Monoclinic TiTa2VO8 from first principles

This crystal was built from TiV3O8 (P2/m; itself made from VO2 by substitution) by replacing 66.7% of the V by Ta in an ordered pattern.

VASP relaxed the cell in PBEsol, with PBE PAW potentials (O, Ti_sv, V_sv, Ta_pv), a 520 eV cutoff, Gaussian smearing of 0.1 eV. That geometry also served for r2SCAN (VASP). A copy was also relaxed with the machine-learned potential PET-OMat-S.

Computing times, on virtual CPUs of a shared server
Method | k-points | One run
PBEsol (VASP) | 7×11×3 | 4 min on 8 CPUs
r2SCAN (VASP) | 7×11×3 | 9.8 min on 8 CPUs
PET-OMat-S | n/a | under 1 s on 1 CPU
One run is the wall time to compute the 12-atom cell from scratch, at fixed geometry with those k-points, plus any analysis of its bands, orbitals and charges, which differs between methods.

The density of states is a broadened average over interpolated bands, and can be 20% or more from the value at the Fermi level itself. PBEsol often misses the gap of magnetic compounds like this one. The spins were started parallel, and another order may lie lower.

data_TiTa2VO8
_symmetry_space_group_name_H-M 'P2/m'
_symmetry_Int_Tables_number 10
_cell_length_a 4.693
_cell_length_b 2.995
_cell_length_c 9.408
_cell_angle_alpha 90
_cell_angle_beta 90.91
_cell_angle_gamma 90
loop_
_atom_site_label
_atom_site_fract_x
_atom_site_fract_y
_atom_site_fract_z
O1 0.7049 0 0.1522
O2 0.3032 0 0.3516
O3 0.2029 0.5 0.0995
O4 0.1932 0.5 0.5977
Ti1 0 0 0.5
V1 0 0 0
Ta1 0.497 0.5 0.2458

Property | Method and value
Formation energy (eV/atom) | PBEsol gives −2.817
Spin moment per atom (μB) | PBEsol gives 0.21, r2SCAN gives 0.24
Volume per atom (Å³) | PBEsol gives 11.02, PET-OMat-S gives 11.70
Bulk modulus (GPa) | PET-OMat-S gives 179
Density of states within 0.4 eV of E_F (states/eV per atom) | PBEsol gives 0.48, r2SCAN gives 0.35

It has no band gap in PBEsol, and the states at the Fermi level are mainly V d, Ti d and Ta d.

At 0 K, PET-OMat-S finds it unstable, with imaginary vibration at the zone centre (down to 112i cm⁻¹).